Relaxed structures: Pd2CuSn

The amount of Au in Pd2CuSn was varied, by putting it in place of one Pd atom (site 3 of 5) in cells of 32 and 16 atoms. In each cell the atoms and the lattice relaxed.

Pd2CuSn (Pmmm), relaxed in HSE06 (our DFT code):
{"group": "Pmmm", "cell": {"a": 3.956, "b": 7.801, "c": 8.039}, "sites": [["Cu", "1a", 0, 0, 0], ["Cu", "1g", 0, 0.5, 0.5], ["Cu", "2p", 0.5, 0.2463, 0.5], ["Pd", "1c", 0, 0, 0.5], ["Pd", "1e", 0, 0.5, 0], ["Pd", "2o", 0.5, 0.2455, 0], ["Pd", "2s", 0.5, 0, 0.2541], ["Pd", "2t", 0.5, 0.5, 0.2706], ["Sn", "4u", 0, 0.2495, 0.2458]]}

Pd2CuSn (Pmmm), relaxed in LDA (SIESTA):
{"group": "Pmmm", "cell": {"a": 3.915, "b": 7.761, "c": 7.787}, "sites": [["Cu", "1a", 0, 0, 0], ["Cu", "1g", 0, 0.5, 0.5], ["Cu", "2t", 0.5, 0.5, 0.2444], ["Pd", "1c", 0, 0, 0.5], ["Pd", "1e", 0, 0.5, 0], ["Pd", "2o", 0.5, 0.2508, 0], ["Pd", "2p", 0.5, 0.2734, 0.5], ["Pd", "2s", 0.5, 0, 0.2492], ["Sn", "4u", 0, 0.2495, 0.2501]]}

Au substituting for Pd (site 3 of 5) in Pd2CuSn (Pmmm), 6.25% Au, relaxed in r2SCAN (our DFT code):
{"group": "Fmm2", "cell": {"a": 7.949, "b": 15.92, "c": 15.682}, "sites": [["Au", "4a", 0, 0, 0.6256], ["Cu", "8b", 0.25, 0.25, 0.4971], ["Cu", "8c", 0, 0.2485, 0.6284], ["Cu", "8c", 0, 0.2498, 0.3723], ["Cu", "8d", 0.247, 0, 0.2495], ["Pd", "4a", 0, 0, 0.1271], ["Pd", "4a", 0, 0, 0.375], ["Pd", "4a", 0, 0, 0.8729], ["Pd", "8b", 0.25, 0.25, 0.2523], ["Pd", "8c", 0, 0.1261, 0.2512], ["Pd", "8c", 0, 0.1262, 0.7486], ["Pd", "8c", 0, 0.1374, 0.5006], ["Pd", "8c", 0, 0.1375, 0.9991], ["Pd", "8d", 0.2479, 0, 0.0011], ["Sn", "16e", 0.2433, 0.1278, 0.1248], ["Sn", "16e", 0.2496, 0.1234, 0.875]]}

Au substituting for Pd (site 3 of 5) in Pd2CuSn (Pmmm), 6.25% Au, relaxed in PBEsol (our DFT code):
{"group": "Fmm2", "cell": {"a": 7.91, "b": 15.755, "c": 15.615}, "sites": [["Au", "4a", 0, 0, 0.875], ["Cu", "8b", 0.25, 0.25, 0.0029], ["Cu", "8c", 0, 0.2485, 0.8715], ["Cu", "8c", 0, 0.2499, 0.1277], ["Cu", "8d", 0.2472, 0, 0.2506], ["Pd", "4a", 0, 0, 0.1245], ["Pd", "4a", 0, 0, 0.3734], ["Pd", "4a", 0, 0, 0.6267], ["Pd", "8b", 0.25, 0.25, 0.2477], ["Pd", "8c", 0, 0.1259, 0.7514], ["Pd", "8c", 0, 0.1259, 0.2488], ["Pd", "8c", 0, 0.1367, 0.9993], ["Pd", "8c", 0, 0.1368, 0.5008], ["Pd", "8d", 0.2478, 0, 0.499], ["Sn", "16e", 0.2434, 0.1279, 0.3752], ["Sn", "16e", 0.2496, 0.1235, 0.625]]}

Au substituting for Pd (site 3 of 5) in Pd2CuSn (Pmmm), 6.25% Au, relaxed in HSE06 (our DFT code):
{"group": "Fmm2", "cell": {"a": 8.006, "b": 16.179, "c": 15.427}, "sites": [["Au", "4a", 0, 0, 0.6267], ["Cu", "8b", 0.25, 0.25, 0.4967], ["Cu", "8c", 0, 0.2492, 0.6274], ["Cu", "8c", 0, 0.2498, 0.3732], ["Cu", "8d", 0.247, 0, 0.2489], ["Pd", "4a", 0, 0, 0.1279], ["Pd", "4a", 0, 0, 0.3741], ["Pd", "4a", 0, 0, 0.8718], ["Pd", "8b", 0.25, 0.25, 0.2529], ["Pd", "8c", 0, 0.1278, 0.2513], ["Pd", "8c", 0, 0.1278, 0.7482], ["Pd", "8c", 0, 0.136, 0.501], ["Pd", "8c", 0, 0.136, 0.9988], ["Pd", "8d", 0.2485, 0, 0.0016], ["Sn", "16e", 0.2431, 0.1269, 0.1251], ["Sn", "16e", 0.2497, 0.1217, 0.8749]]}

Au substituting for Pd (site 3 of 5) in Pd2CuSn (Pmmm), 12.5% Au, relaxed in r2SCAN (our DFT code):
16
Lattice="4.0297 0 0 0 7.6256 0 0 0 8.1397" pbc="T T T"
Cu 0 0.034 0
Au 2.015 1.841 0
Pd 0 3.754 0
Pd 2.015 5.77 0
Sn 0 5.72 1.958
Pd 2.015 0.008 2.112
Sn 0 1.913 2.141
Pd 2.015 3.82 2.232
Cu 2.015 1.879 4.07
Cu 0 3.93 4.07
Cu 2.015 5.731 4.07
Pd 0 7.519 4.07
Pd 2.015 3.82 5.907
Pd 2.015 0.008 6.027
Sn 0 1.913 5.998
Sn 0 5.72 6.182

Au substituting for Pd (site 3 of 5) in Pd2CuSn (Pmmm), 12.5% Au, relaxed in PBEsol (our DFT code):
16
Lattice="3.9903 0 0 0 7.6477 0 0 0 8.0314" pbc="T T T"
Cu 0 0.03 0
Au 1.995 1.863 0
Pd 0 3.775 0
Pd 1.995 5.773 0
Sn 0 5.736 1.944
Pd 1.995 0.008 2.067
Sn 0 1.919 2.112
Pd 1.995 3.827 2.191
Cu 1.995 1.875 4.016
Cu 0 3.934 4.016
Cu 1.995 5.752 4.016
Pd 0 7.551 4.016
Pd 1.995 3.827 5.84
Sn 0 1.919 5.919
Pd 1.995 0.008 5.965
Sn 0 5.736 6.087

Au substituting for Pd (site 3 of 5) in Pd2CuSn (Pmmm), 12.5% Au, relaxed in HSE06 (our DFT code):
16
Lattice="4.0828 0 0 0 7.4122 0 0 0 8.3207" pbc="T T T"
Cu 0 0.053 0
Au 2.041 1.756 0
Pd 0 3.626 0
Pd 2.041 5.643 0
Sn 0 5.562 1.964
Pd 2.041 0.009 2.203
Sn 0 1.854 2.18
Pd 2.041 3.715 2.249
Cu 2.041 1.858 4.16
Cu 0 3.832 4.16
Cu 2.041 5.547 4.16
Pd 0 7.289 4.16
Pd 2.041 0.009 6.117
Sn 0 1.854 6.141
Pd 2.041 3.715 6.071
Sn 0 5.562 6.357

Au substituting for Pd (site 3 of 5) in Pd2CuSn (Pmmm), 12.5% Au, relaxed in LDA (SIESTA):
16
Lattice="3.9853 0 0 0 7.5261 0 0 0 8.0161" pbc="T T T"
Cu 0 0.036 0
Au 1.993 1.812 0
Pd 0 3.709 0
Pd 1.993 5.699 0
Sn 0 5.645 1.932
Pd 1.993 0.003 2.098
Sn 0 1.888 2.11
Pd 1.993 3.775 2.188
Cu 1.993 1.871 4.008
Cu 0 3.87 4.008
Cu 1.993 5.645 4.008
Pd 0 7.418 4.008
Pd 1.993 3.775 5.828
Pd 1.993 0.003 5.919
Sn 0 1.888 5.906
Sn 0 5.645 6.084
